Tetragonal Rb2KNbO4 from first principles

The starting structure is a calculated one, made by putting other elements into a structure from the Materials Project or the Crystallography Open Database and relaxing it with the learned potential PET-OMat.

We optimised the atoms and lattice with plane-wave PBEsol in GPAW, keeping the symmetry. For comparison we relaxed it with the hybrid HSE06 (VASP) and the machine-learned potential SevenNet-0+D3(BJ).

Computing times, on virtual CPUs of a shared Intel Xeon server
Method | k-points | One run
PBEsol (GPAW) | 7×7×7 | 6.3 min on 2 CPUs
r2SCAN (VASP) | 7×7×7 | not given
PBE0 (VASP) | 3×3×3 | not given
HSE06 (VASP) | 3×3×3 | not given
SevenNet-0+D3(BJ) | n/a | under 1 s on 1 CPU
One run is the wall time to compute the 8-atom cell from scratch, at fixed geometry with those k-points, plus any analysis of its bands, orbitals and charges, which differs between methods. Semilocal runs correct the energies, forces and stresses of PBE0 (VASP) and HSE06 (VASP) for a coarse k-mesh, and a single run's time leaves them out.

The HSE06 k-mesh is coarse, which can put its gap about 0.05 eV off.

The crystal is tetragonal (I-42m). Its primitive cell in extended XYZ format, in Å:
8
Lattice="-2.8327 2.8327 5.7218 2.8327 -2.8327 5.7218 2.8327 2.8327 -5.7218" pbc="T T T"
O 1.069 -1.069 4.657
O 1.764 1.764 1.064
O -1.069 1.069 4.657
O 1.069 1.069 6.786
K 0 0 0
Rb 2.833 0 2.861
Rb 0 2.833 2.861
Nb 0 0 5.722

Rb has 4 O at 2.74 Å; K has 4 O at 2.71 Å; Nb has 4 O at 1.85 Å.

Band gap (eV): PBEsol gives 3.31, HSE06 gives 4.69
Formation energy (eV/atom): PBEsol gives −2.186, HSE06 gives −2.235, SevenNet-0+D3(BJ) gives −2.180
Volume per atom (Å³): PBEsol gives 22.96, HSE06 gives 23.74, SevenNet-0+D3(BJ) gives 23.22
Bulk modulus (GPa): PBEsol gives 32, SevenNet-0+D3(BJ) gives 31
Harmonic-mean electron mass (m_e): PBEsol gives 0.600, HSE06 gives 0.604
Harmonic-mean hole mass (m_e): PBEsol gives 2.96, HSE06 gives 3.14

In PBEsol the gap is indirect; the valence edge is mainly O p.

At 0 K, PBEsol finds no imaginary vibration at the zone centre, though SevenNet-0+D3(BJ) finds it unstable, with imaginary vibration in a supercell of 64 atoms (down to 28i cm⁻¹).